Orthorhombic MgLuNO from first principles

MgLuNO was derived from MgLaNO (Pmc21) by replacing La by Lu.

The DFT code relaxed the cell in r2SCAN, with the DFT code's soft PAW datasets, plane waves to 500 eV, Gaussian smearing of 0.02 eV. A copy was also relaxed with the hybrid HSE06, PBEsol and the machine-learned potential MACE-MPA-0.

Computing times, on virtual CPUs of a shared AMD EPYC server
Method | k-points | One run
r2SCAN | 6×4×5 | 34 s on 1 CPU
PBEsol | 6×4×5 | 36 s on 1 CPU
r2SCAN+D3(BJ)-ATM | 6×4×5 | 16 s on 1 CPU
DD-r2SCANH | 3×2×3 | 32 s on 1 CPU
HSE06 | 4×3×4 | 49 s on 1 CPU
MACE-MPA-0 | n/a | under 1 s on 1 CPU
One run is the wall time to compute the 8-atom cell from scratch, at fixed geometry with those k-points, plus any analysis of its bands, orbitals and charges, which differs between methods. One run of DD-r2SCANH leaves out the run for its permittivity. Semilocal runs correct the energies, forces and stresses of HSE06 for a coarse k-mesh, and a single run's time leaves them out.

The HSE06 k-mesh is coarse, which can put its gap about 0.05 eV off.

data_MgLuNO
_symmetry_space_group_name_H-M 'Pmma'
_symmetry_Int_Tables_number 51
_cell_length_a 4.614
_cell_length_b 3.828
_cell_length_c 6.148
_cell_angle_alpha 90
_cell_angle_beta 90
_cell_angle_gamma 90
loop_
_atom_site_label
_atom_site_fract_x
_atom_site_fract_y
_atom_site_fract_z
N1 0.25 0 0.1792
O1 0.25 0.5 0.6548
Mg1 0.25 0.5 0.3287
Lu1 0.75 0 0.1819

Lu has 3 N at 2.22 to 2.31 and 2 O at 2.16 Å; Mg has 2 N at 2.12 and 3 O at 2.00 to 2.31 Å.

Property | r2SCAN | HSE06 | PBEsol | MACE-MPA-0
Band gap (eV) | 1.74 | 2.46 | 1.18 | n/a
Formation energy (eV/atom) | −2.345 | −2.177 | −2.165 | −2.253
Volume per atom (Å³) | 13.57 | 13.66 | 13.46 | 13.69
Mean static permittivity | 49.5 | n/a | n/a | n/a
Bulk modulus (GPa) | n/a | 136 | 131 | 129
Harmonic-mean electron mass (m_e) | 0.307 | 0.304 | 0.280 | n/a

In r2SCAN the gap is direct; the valence edge is mainly N p. The hybrid DD-r2SCANH in a DFT program disagrees on the band gap, giving 3.27 eV.

At 0 K, r2SCAN finds no imaginary vibration at the zone centre, though MACE-MPA-0 finds a vibration that is very soft or unstable.